Tetragonal PbGeSi4N8 from first principles

This crystal was built from GeSi2N4 (I-42d; itself made from Si3N4 by substitution) by replacing 50% of the Ge by Hf in an ordered pattern, then replacing Hf by Pb.

Method
We optimised the atoms and lattice with plane-wave PBE in GPAW, keeping the symmetry. We then ran the hybrid PBE0 (VASP) and r2SCAN+SOC (VASP) on the result.

Computing times, on virtual CPUs of a shared server
Method | k-points | One run
PBE (GPAW) | 5×5×5 | 4.8 min on 2 CPUs
r2SCAN+SOC (VASP) | 5×5×5 | not given
PBE0 (VASP) | 3×3×3 | not given
One run is the wall time to compute the 14-atom cell from scratch, at fixed geometry with those k-points, plus any analysis of its bands, orbitals and charges, which differs between methods.

Structure
The crystal is tetragonal (I-4). Its primitive cell in extended XYZ format, in Å:
14
Lattice="3.3749 -3.3749 3.4614 -3.3749 3.3749 3.4614 -3.3749 -3.3749 -3.4614" pbc="T T T"
N -3.65 1.81 2.371
N -1.673 -3.686 0.52
N -1.565 0.275 1.09
N -5.185 -0.275 1.09
N -3.064 -1.673 -0.52
N -0.311 -1.702 2.941
N -1.702 0.311 3.981
N -3.1 -1.81 2.371
Si -1.694 -2.656 -0.885
Si -1.681 -0.719 2.577
Si -4.094 -1.694 0.885
Si 0.719 -1.681 4.346
Pb 0 -3.375 1.731
Ge 0 0 0

Properties
Property | Method and value
Band gap (eV) | PBE gives 1.67, PBE0 gives 3.77, r2SCAN+SOC gives 2.03
Formation energy (eV/atom) | PBE gives −0.345
Volume per atom (Å³) | PBE gives 11.26
Harmonic-mean electron mass (m_e) | PBE gives 0.360

In PBE the gap is indirect; the valence edge is mainly N p; the conduction edge is mainly N s, Pb s and N p. In Quantum ESPRESSO, PBE gives a formation energy of −0.404 eV/atom. The tight-binding model GFN1-xTB disagrees on the harmonic-mean electron mass, giving 0.851 m_e. PBEsol in the program Quantum ESPRESSO disagrees on the formation energy, giving −0.578 eV/atom.

Stability
At 0 K, the machine-learned potential PET-OMat-S finds no imaginary vibration at the zone centre.